Orthorhombic TaNb3Ru4 from first principles

This crystal was derived from TaRu (Cmmm) by replacing 75% of the Ta by Nb in an ordered pattern.

r2SCAN: meta-GGA DFT (our DFT code), gave the structure
PBEsol: plane-wave DFT (our DFT code), relaxed for itself
RPA@r2SCAN: random-phase approximation (VASP), at the r2SCAN geometry
PET-OMAD-S: machine-learned potential, relaxed for itself

Computing times, on virtual CPUs of a shared AMD EPYC server
Method | k-points | One run
r2SCAN (our DFT code) | 9×9×9 | 2.7 min on 1 CPU
PBEsol (our DFT code) | 9×9×9 | 88 s on 1 CPU
SCAN (VASP) | 9×9×9 | not given
RPA@r2SCAN (VASP) | n/a | not given
PET-OMAD-S | n/a | under 1 s on 1 CPU
One run is the wall time to compute the 8-atom cell from scratch, at fixed geometry with those k-points, plus any analysis of its bands, orbitals and charges, which differs between methods. The RPA's time for a cell covers about twenty starts of its program, on the primitive cell and several k-meshes, which count as one run.

The RPA's numerical error is about 5 meV per atom in a crystal with a clear gap and 15 in one without, or at times three times that, so it doesn't resolve smaller differences. The density of states is a broadened average over interpolated bands, and can be 20% or more from the value at the Fermi level itself.

The crystal is orthorhombic (Imm2). Its primitive cell in extended XYZ format, in Å:
8
Lattice="3.0673 -3.3875 3.0339 3.0673 3.3875 3.0339 -3.0673 -3.3875 3.0339" pbc="T T T"
Ru -0.001 -4.928 4.549
Ru 3.066 -1.54 4.553
Ru -0.001 -1.847 4.549
Ru 3.066 1.54 4.553
Nb -1.632 -3.388 3.034
Nb 1.629 -3.388 3.034
Nb 1.626 -3.388 6.068
Ta 1.45 0 3.034

Formation energy (eV/atom): r2SCAN gives −0.288, PBEsol gives −0.228, RPA@r2SCAN gives −0.279, PET-OMAD-S gives −0.220
Volume per atom (Å³): r2SCAN gives 15.76, PBEsol gives 15.47, PET-OMAD-S gives 15.45
Bulk modulus (GPa): PBEsol gives 258, PET-OMAD-S gives 241
Density of states within 0.4 eV of E_F (states/eV per atom): r2SCAN gives 0.87, PBEsol gives 0.93
Shear modulus (GPa): PBEsol gives 53, PET-OMAD-S gives 50
Debye temperature from elasticity (K): PBEsol gives 289, PET-OMAD-S gives 280

It has no band gap in r2SCAN, and the states at the Fermi level are mainly Nb d and Ru d.

At 0 K, r2SCAN finds no imaginary vibration at the zone centre. In RPA@r2SCAN (VASP), at the r2SCAN geometry, this crystal's energy of mixing from TaRu and NbRu in the Cmmm structure is −7.1 meV/atom. Between two structures, the frozen 4f shell of Ta can add up to 5 meV per atom for each 1% by which their volumes differ.